Ca2Ir4GaSi3 (P-4m2)

This crystal was derived from Ca2Ir4ZnGe3 (P-4m2) by replacing Ge by Si, then replacing Zn by Ga.

We optimised the atoms and lattice with plane-wave r2SCAN in our DFT code, keeping the symmetry. We then ran the hybrid N12-SX (VASP) on the result. For comparison we relaxed it with PBEsol (our DFT code) and the machine-learned potential SevenNet-l3i5.

Computing times, on virtual CPUs of a shared AMD EPYC server
Method | k-points | One run
r2SCAN (our DFT code) | 8×8×4 | 1.7 min on 1 CPU
PBEsol (our DFT code) | 8×8×4 | 69 s on 1 CPU
TPSS (VASP) | 8×8×4 | not given
N12-SX (VASP) | 8×8×4 | not given
SevenNet-l3i5 | n/a | under 1 s on 1 CPU
One run is the wall time to compute the 10-atom cell from scratch, at fixed geometry with those k-points, plus any analysis of its bands, orbitals and charges, which differs between methods. N12-SX (VASP) takes its exact exchange from every second k-point along each axis.

N12-SX tends to make a metal's bands too wide and its moments too large, so a GGA is often nearer to measurement. N12-SX is a screened hybrid of the Minnesota family, on a nonseparable gradient form that was fitted to molecules and solids. The density of states is a broadened average over interpolated bands, and can be 20% or more from the value at the Fermi level itself.

data_Ca2Ir4GaSi3
_symmetry_space_group_name_H-M 'P-4m2'
_symmetry_Int_Tables_number 115
_cell_length_a 4.127
_cell_length_b 4.127
_cell_length_c 9.968
_cell_angle_alpha 90
_cell_angle_beta 90
_cell_angle_gamma 90
loop_
_atom_site_label
_atom_site_fract_x
_atom_site_fract_y
_atom_site_fract_z
Ca1 0 0.5 0.2493
Ga1 0.5 0.5 0.5
Si1 0 0 0.5
Si2 0.5 0 0.1245
Ir1 0 0 0
Ir2 0.5 0.5 0
Ir3 0.5 0 0.3643

At 0 K, PBEsol finds no imaginary vibration at the zone centre.

Formation energy (eV/atom): r2SCAN gives −0.925, PBEsol gives −0.851, SevenNet-l3i5 gives −0.856
Volume per atom (Å³): r2SCAN gives 16.97, PBEsol gives 16.78, SevenNet-l3i5 gives 17.41
Bulk modulus (GPa): r2SCAN gives 163, PBEsol gives 162, SevenNet-l3i5 gives 160
Density of states at E_F (states/eV per atom): r2SCAN gives 0.37, N12-SX gives 0.29, PBEsol gives 0.39
Shear modulus (GPa): r2SCAN gives 58, PBEsol gives 56, SevenNet-l3i5 gives 37
Debye temperature from elasticity (K): r2SCAN gives 316, PBEsol gives 310, SevenNet-l3i5 gives 255
Highest phonon at Γ (cm⁻¹): PBEsol gives 453, SevenNet-l3i5 gives 415

It has no band gap in r2SCAN, and the states at the Fermi level are mainly Ir d and Si p. It has none in N12-SX either.